Relaxed structures: TaWSSe3

In TaWSSe3, one Ta atom in 4 (next to 1 S and 5 Se) was replaced by Sc, V or Nb. All runs used one cell of 24 atoms, in which the atoms and the lattice relaxed.

TaWSSe3 (Cm), relaxed in rVV10:
{"group": "Cm", "cell": {"a": 26.487, "b": 3.39, "c": 5.879, "beta": 102.16}, "sites": [["S", "2a", 0.1856, 0, 0.8438], ["S", "2a", 0.3122, 0.5, 0.1517], ["Se", "2a", 0.0612, 0, 0.7261], ["Se", "2a", 0.063, 0.5, 0.2263], ["Se", "2a", 0.1921, 0.5, 0.3489], ["Se", "2a", 0.307, 0, 0.6512], ["Se", "2a", 0.438, 0, 0.7758], ["Se", "2a", 0.4414, 0.5, 0.2762], ["Ta", "2a", 0.3725, 0.5, 0.534], ["Ta", "2a", 0.3725, 0, 0.0564], ["W", "2a", 0.1273, 0.5, 0.9503], ["W", "2a", 0.1274, 0, 0.4593]]}

Sc substituting for Ta (next to 1 S and 5 Se) in TaWSSe3 (Cm), 1 in 4, relaxed in rVV10:
24
Lattice="-0.0003 -6.8334 -0.0001 -1.2462 -3.4167 5.781 -12.0788 1.7077 -5.4652" pbc="T T T"
W -9.073 -3.418 -3.78
W -9.07 -0.001 -3.779
Se -10.938 -5.127 -3.204
Se -10.937 -1.708 -3.205
S -7.805 -5.125 -2.531
S -7.806 -1.711 -2.53
W -9.679 -5.126 -0.941
W -9.68 -1.709 -0.941
Se -11.516 -6.833 -0.298
Se -11.515 -3.419 -0.298
Se -5.144 -5.154 -0.124
Se -5.144 -1.679 -0.123
Se -8.265 -6.835 0.407
Se -8.264 -3.417 0.404
Se -1.718 -5.144 0.623
Se -1.718 -1.69 0.623
Ta -3.607 -6.833 1.148
Sc -3.678 -3.417 1.235
S -5.49 -6.833 2.846
S -5.593 -3.416 2.869
Se -2.401 -6.833 3.516
Se -2.32 -3.417 3.566
Ta -4.272 -8.62 4.153
Ta -4.272 -5.047 4.153

Sc substituting for Ta (next to 1 S and 5 Se) in TaWSSe3 (Cm), 1 in 4, relaxed in r2SCAN+D3(BJ):
24
Lattice="-0.0001 -6.7354 0 -1.2202 -3.3678 5.6995 -12.0015 1.6837 -5.4253" pbc="T T T"
W -9.016 -3.368 -3.763
W -9.014 0 -3.763
Se -10.842 -5.052 -3.189
Se -10.84 -1.683 -3.19
S -7.764 -5.051 -2.532
S -7.765 -1.685 -2.531
W -9.609 -5.052 -0.962
W -9.611 -1.684 -0.962
Se -11.41 -6.734 -0.326
Se -11.409 -3.369 -0.326
Se -5.086 -5.079 -0.119
Se -5.086 -1.656 -0.119
Se -8.222 -6.736 0.361
Se -8.222 -3.368 0.358
Se -1.715 -5.074 0.608
Se -1.715 -1.661 0.608
Ta -3.575 -6.735 1.117
Sc -3.634 -3.368 1.217
S -5.431 -6.735 2.807
S -5.535 -3.368 2.827
Se -2.398 -6.735 3.458
Se -2.308 -3.368 3.513
Ta -4.227 -8.508 4.1
Ta -4.227 -4.963 4.1

V substituting for Ta (next to 1 S and 5 Se) in TaWSSe3 (Cm), 1 in 4, spin-polarized, relaxed in rVV10:
24
Lattice="0 -6.758 0 -1.2335 -3.379 5.7148 -12.0697 1.6895 -5.4266" pbc="T T T"
W -9.059 -3.379 -3.761
W -9.059 0 -3.76
Se -10.935 -5.068 -3.199
Se -10.933 -1.69 -3.198
S -7.778 -5.068 -2.516
S -7.778 -1.69 -2.516
W -9.663 -5.069 -0.952
W -9.662 -1.69 -0.952
Se -11.51 -6.759 -0.324
Se -11.51 -3.379 -0.324
Se -5.089 -5.033 -0.076
Se -5.089 -1.725 -0.076
Se -8.231 -6.758 0.383
Se -8.233 -3.38 0.384
Se -1.782 -5.036 0.634
Se -1.782 -1.722 0.634
Ta -3.64 -6.758 1.217
V -3.64 -3.379 1.241
S -5.554 -6.758 2.798
S -5.515 -3.379 2.765
Se -2.338 -6.758 3.492
Se -2.345 -3.379 3.456
Ta -4.257 -8.458 4.054
Ta -4.257 -5.058 4.054

V substituting for Ta (next to 1 S and 5 Se) in TaWSSe3 (Cm), 1 in 4, spin-polarized, relaxed in r2SCAN+D3(BJ):
24
Lattice="0.0001 -6.6584 0 -1.2058 -3.3291 5.6339 -11.995 1.6648 -5.392" pbc="T T T"
W -9.003 -3.329 -3.747
W -9.003 0 -3.747
Se -10.84 -4.993 -3.185
Se -10.838 -1.664 -3.185
S -7.738 -4.993 -2.521
S -7.738 -1.665 -2.521
W -9.594 -4.993 -0.975
W -9.594 -1.664 -0.975
Se -11.404 -6.658 -0.354
Se -11.404 -3.329 -0.353
Se -5.035 -4.965 -0.079
Se -5.035 -1.694 -0.079
Se -8.188 -6.658 0.335
Se -8.19 -3.329 0.336
Se -1.777 -4.967 0.615
Se -1.777 -1.691 0.615
Ta -3.606 -6.658 1.19
V -3.605 -3.329 1.215
S -5.462 -3.329 2.729
S -5.493 -6.658 2.756
Se -2.329 -6.658 3.432
Se -2.333 -3.329 3.404
Ta -4.21 -8.336 3.998
Ta -4.21 -4.981 3.998

Nb substituting for Ta (next to 1 S and 5 Se) in TaWSSe3 (Cm), 1 in 4, relaxed in rVV10:
24
Lattice="-0.0002 -6.783 0 -1.2386 -3.3916 5.7461 -12.0658 1.6955 -5.4449" pbc="T T T"
W -9.058 -3.392 -3.771
W -9.057 0 -3.771
Se -10.929 -5.088 -3.203
Se -10.929 -1.696 -3.203
S -7.783 -5.088 -2.523
S -7.783 -1.697 -2.523
W -9.663 -5.088 -0.948
W -9.663 -1.696 -0.948
Se -11.505 -6.783 -0.312
Se -11.504 -3.393 -0.312
Se -5.094 -5.088 -0.103
Se -5.093 -1.694 -0.102
Se -8.238 -6.784 0.393
Se -8.238 -3.392 0.392
Se -1.766 -5.09 0.611
Se -1.768 -1.692 0.611
Ta -3.649 -6.781 1.263
Nb -3.652 -3.393 1.291
S -5.566 -6.783 2.83
S -5.592 -3.391 2.828
Se -2.326 -6.783 3.515
Se -2.302 -3.391 3.526
Ta -4.248 -8.497 4.037
Ta -4.248 -5.069 4.036

Nb substituting for Ta (next to 1 S and 5 Se) in TaWSSe3 (Cm), 1 in 4, relaxed in r2SCAN+D3(BJ):
24
Lattice="0 -6.6867 0.0002 -1.2108 -3.3435 5.665 -11.9703 1.6718 -5.4057" pbc="T T T"
W -8.984 -3.343 -3.759
W -8.984 0 -3.759
Se -10.817 -5.015 -3.192
Se -10.817 -1.671 -3.193
S -7.726 -5.014 -2.53
S -7.726 -1.672 -2.53
W -9.576 -5.015 -0.974
W -9.577 -1.671 -0.974
Se -11.382 -6.686 -0.344
Se -11.382 -3.344 -0.344
Se -5.024 -5.016 -0.096
Se -5.023 -1.67 -0.096
Se -8.178 -6.687 0.341
Se -8.178 -3.343 0.34
Se -1.772 -5.019 0.598
Se -1.774 -1.668 0.597
Ta -3.615 -6.686 1.257
Nb -3.619 -3.344 1.292
S -5.504 -6.687 2.799
S -5.536 -3.343 2.795
Se -2.311 -6.687 3.466
Se -2.28 -3.344 3.479
Ta -4.194 -8.382 3.971
Ta -4.194 -4.993 3.969
